Relaxed structures: Al4AsSb3

Films of Al4AsSb3 with (010) faces were cut to different thicknesses. Each has the bulk's composition, and bare surfaces. Indices refer to the conventional cell of the ordered crystal (Cm). On the cubic axes of the simpler crystal in which As and Sb aren't told apart, (010) is of the type {110}. The in-plane lattice was held at the bulk's, and all atoms relaxed.

The (010) surface of Al4AsSb3 (Cm), 4.3 Å film, relaxed in PBEsol (VASP):
16
Lattice="7.4013 0.0002 0 -2.4835 13.9519 0 0 0 15.1404" pbc="T T F"
Sb 1.02 5.949 6.134
Sb 3.526 2.419 6.151
Sb -1.49 9.498 6.151
As 3.481 12.941 6.473
Al 1.432 3.593 7.29
Al -1.106 7.104 7.251
Al 3.994 0.104 7.391
Al 3.885 10.711 7.386
Al 2.752 7.08 7.749
Al 5.126 3.735 7.755
Al 0.135 0.129 7.89
Al 0.191 10.569 7.851
As 4.723 5.965 8.667
Sb -0.249 2.522 8.989
Sb 2.284 9.395 8.989
Sb -0.222 12.925 9.006

The (010) surface of Al4AsSb3 (Cm), 6.4 Å film, relaxed in PBEsol (VASP):
24
Lattice="7.4013 0.0002 0 -2.4835 13.9519 0 0 0 17.2803" pbc="T T F"
Sb 3.855 2.653 6.198
Sb 1.231 6.15 6.224
Sb -1.312 9.587 6.177
As 3.701 13.085 6.395
Al 1.5 3.612 6.929
Al 4.032 0.114 6.988
Al -1.149 7.07 7.015
Al 3.822 10.718 6.963
Sb -0.182 2.465 8.64
Al 4.722 3.464 8.64
As 4.727 5.985 8.64
Al 2.315 6.74 8.64
Sb 2.212 9.436 8.64
Al -0.369 10.215 8.64
Sb -0.223 12.916 8.64
Al 4.581 13.716 8.64
Al 4.032 0.114 10.292
Al -1.149 7.07 10.265
Al 3.822 10.718 10.317
Al 1.5 3.612 10.351
As 3.701 13.085 10.885
Sb 3.855 2.653 11.082
Sb 1.231 6.15 11.056
Sb -1.312 9.587 11.103

The (010) surface of Al4AsSb3 (Cm), 8.6 Å film, relaxed in PBEsol (VASP):
32
Lattice="7.4013 0.0002 0 -2.4835 13.9519 0 0 0 19.4201" pbc="T T F"
Sb 3.806 2.654 6.111
Sb -1.297 9.569 6.096
Sb 1.228 6.137 6.233
As 3.714 13.099 6.429
Al 4.079 0.182 7.08
Al 1.537 3.634 7.062
Al 3.938 10.757 7.081
Al -1.072 7.138 7.16
Al -0.195 10.309 8.421
Al 4.767 3.525 8.458
Al 2.429 6.819 8.532
Al 4.668 13.778 8.593
Sb -0.172 2.507 8.742
As 4.792 6.014 8.712
Sb 2.333 9.501 8.746
Sb -0.155 12.971 8.682
Sb 3.575 2.525 10.674
Sb 1.087 5.995 10.738
Sb -1.413 9.483 10.678
As 3.55 12.99 10.708
Al 5.91 6.802 10.827
Al 1.187 13.795 10.888
Al 1.047 3.333 10.999
Al 3.526 10.501 10.962
Al 0.17 0.162 12.26
Al 5.18 3.781 12.339
Al 2.837 7.157 12.34
Al 0.295 10.61 12.358
As 4.956 6.123 12.991
Sb -0.014 13.113 13.187
Sb -0.055 2.593 13.324
Sb 2.564 9.63 13.309

The (010) surface of Al4AsSb3 (Cm), 10.7 Å film, relaxed in PBEsol (VASP):
40
Lattice="7.4013 0.0002 0 -2.4835 13.9519 0 0 0 21.56" pbc="T T F"
Sb 3.872 2.685 6.157
Sb 1.245 6.169 6.237
Sb -1.257 9.594 6.152
As 3.76 13.14 6.473
Al 1.566 3.655 6.994
Al 3.951 10.785 7.039
Al 4.11 0.199 7.077
Al -1.06 7.146 7.164
Al 4.809 3.535 8.527
Al -0.198 10.309 8.511
Sb -0.136 2.512 8.632
Al 2.429 6.831 8.553
Sb 2.329 9.501 8.633
Sb -0.14 12.977 8.643
As 4.791 6.023 8.707
Al 4.699 13.794 8.657
Sb 3.692 2.578 10.78
Al 1.158 3.399 10.78
Sb 1.133 6.062 10.78
Al 5.927 6.819 10.78
Sb -1.394 9.506 10.78
Al 3.54 10.531 10.78
As 3.612 13.019 10.78
Al 1.253 13.833 10.78
Sb -0.136 2.512 12.928
As 4.791 6.023 12.853
Sb 2.329 9.501 12.927
Sb -0.14 12.977 12.917
Al 4.699 13.794 12.903
Al 4.809 3.535 13.033
Al 2.429 6.831 13.007
Al -0.198 10.309 13.049
Al -1.06 7.146 14.396
Al 4.11 0.199 14.483
Al 3.951 10.785 14.521
Al 1.566 3.655 14.566
As 3.76 13.14 15.087
Sb 1.245 6.169 15.323
Sb 3.872 2.685 15.403
Sb -1.257 9.594 15.408
